Relaxed structures: NbP

Films of NbP with (110) faces were cut to different thicknesses. Each has the bulk's composition, and bare surfaces. The in-plane lattice was held at the bulk's, and all atoms relaxed.

The (110) surface of NbP (I41md), 3.5 Å film, relaxed in LDA (GPAW):
6
Lattice="4.6678 0 0 -2.3339 5.6049 0 0 0 15.3332" pbc="T T F"
P 2.386 1.762 6.295
Nb 0.089 2.787 6.868
Nb 3.501 0.087 7.667
P -1.167 4.806 7.667
Nb 2.244 2.787 8.466
P -0.053 1.762 9.039

The (110) surface of NbP (I41md), 10.5 Å film, relaxed in LDA (GPAW):
18
Lattice="4.6678 0 0 -2.3339 5.6049 0 0 0 22.3328" pbc="T T F"
P 2.344 1.815 6.466
Nb 0.01 2.75 6.68
P -1.16 4.732 7.539
Nb 3.506 0.014 7.744
Nb 2.336 2.804 8.818
P -0.026 1.873 8.87
P 1.182 4.676 10.018
Nb -1.156 5.587 9.967
P 2.334 1.868 11.166
Nb 0 2.81 11.166
P -1.182 4.676 12.315
Nb 1.156 5.587 12.365
P 0.026 1.873 13.462
Nb 2.331 2.804 13.515
Nb 1.162 0.014 14.589
P 1.16 4.732 14.793
Nb -0.01 2.75 15.652
P 2.324 1.815 15.866
